Relaxed structures: InGaAl2P4

Biaxial strain was applied to InGaAl2P4 in the (001) plane. Positive strain is tensile. Indices refer to the conventional cell of the ordered crystal (Amm2). On the tetragonal axes of the simpler crystal in which Ga and In aren't told apart, (001) is of the type {001}. The atoms and the rest of the lattice relaxed, so that the only stress is the imposed one.

InGaAl2P4 (Amm2), -0.5% biaxial strain in the (001) plane, relaxed in r2SCAN (VASP):
{"group": "Amm2", "cell": {"a": 3.921, "b": 7.857, "c": 11.185}, "sites": [["Al", "4d", 0, 0.2497, 0.7501], ["Ga", "2b", 0.5, 0, 0.4996], ["In", "2b", 0.5, 0, 0.9995], ["P", "2a", 0, 0, 0.1368], ["P", "2a", 0, 0, 0.6251], ["P", "4e", 0.5, 0.2398, 0.3694]]}

InGaAl2P4 (Amm2), -0.5% biaxial strain in the (001) plane, relaxed in PBEsol (Quantum ESPRESSO):
{"group": "Amm2", "cell": {"a": 3.913, "b": 7.84, "c": 11.153}, "sites": [["Al", "4d", 0, 0.2492, 0.7501], ["Ga", "2b", 0.5, 0, 0.4997], ["In", "2b", 0.5, 0, 0.9994], ["P", "2a", 0, 0, 0.1366], ["P", "2a", 0, 0, 0.6247], ["P", "4e", 0.5, 0.2397, 0.3698]]}

InGaAl2P4 (Amm2), +0.5% biaxial strain in the (001) plane, relaxed in r2SCAN (VASP):
{"group": "Amm2", "cell": {"a": 3.96, "b": 7.936, "c": 11.075}, "sites": [["Al", "4d", 0, 0.25, 0.7501], ["Ga", "2b", 0.5, 0, 0.4995], ["In", "2b", 0.5, 0, 0.9995], ["P", "2a", 0, 0, 0.1368], ["P", "2a", 0, 0, 0.6254], ["P", "4e", 0.5, 0.2397, 0.3693]]}

InGaAl2P4 (Amm2), +0.5% biaxial strain in the (001) plane, relaxed in PBEsol (Quantum ESPRESSO):
{"group": "Amm2", "cell": {"a": 3.952, "b": 7.919, "c": 11.037}, "sites": [["Al", "4d", 0, 0.2495, 0.7501], ["Ga", "2b", 0.5, 0, 0.4998], ["In", "2b", 0.5, 0, 0.9993], ["P", "2a", 0, 0, 0.1365], ["P", "2a", 0, 0, 0.625], ["P", "4e", 0.5, 0.2396, 0.3696]]}

InGaAl2P4 (Amm2), +1% biaxial strain in the (001) plane, relaxed in r2SCAN (VASP):
{"group": "Amm2", "cell": {"a": 3.98, "b": 7.975, "c": 11.019}, "sites": [["Al", "4d", 0, 0.2499, 0.2501], ["Ga", "2b", 0.5, 0, 0.4995], ["In", "2b", 0.5, 0, 0.9994], ["P", "2a", 0, 0, 0.1368], ["P", "2a", 0, 0, 0.6256], ["P", "4e", 0.5, 0.2397, 0.3692]]}

InGaAl2P4 (Amm2), +1% biaxial strain in the (001) plane, relaxed in PBEsol (Quantum ESPRESSO):
{"group": "Amm2", "cell": {"a": 3.972, "b": 7.959, "c": 10.979}, "sites": [["Al", "4d", 0, 0.2497, 0.7501], ["Ga", "2b", 0.5, 0, 0.4998], ["In", "2b", 0.5, 0, 0.9993], ["P", "2a", 0, 0, 0.1365], ["P", "2a", 0, 0, 0.6252], ["P", "4e", 0.5, 0.2396, 0.3695]]}

InGaAl2P4 (Amm2), +1% biaxial strain in the (001) plane, other dimensions held, relaxed in r2SCAN (VASP):
{"group": "Amm2", "cell": {"a": 3.98, "b": 7.975, "c": 11.13}, "sites": [["Al", "4d", 0, 0.2499, 0.2501], ["Ga", "2b", 0.5, 0, 0.4994], ["In", "2b", 0.5, 0, 0.9996], ["P", "2a", 0, 0, 0.1368], ["P", "2a", 0, 0, 0.6254], ["P", "4e", 0.5, 0.2399, 0.3693]]}

InGaAl2P4 (Amm2), +1% biaxial strain in the (001) plane, other dimensions held, relaxed in PBEsol (Quantum ESPRESSO):
{"group": "Amm2", "cell": {"a": 3.972, "b": 7.959, "c": 11.096}, "sites": [["Al", "4d", 0, 0.2496, 0.7501], ["Ga", "2b", 0.5, 0, 0.4994], ["In", "2b", 0.5, 0, 0.9996], ["P", "2a", 0, 0, 0.1366], ["P", "2a", 0, 0, 0.6249], ["P", "4e", 0.5, 0.24, 0.3696]]}
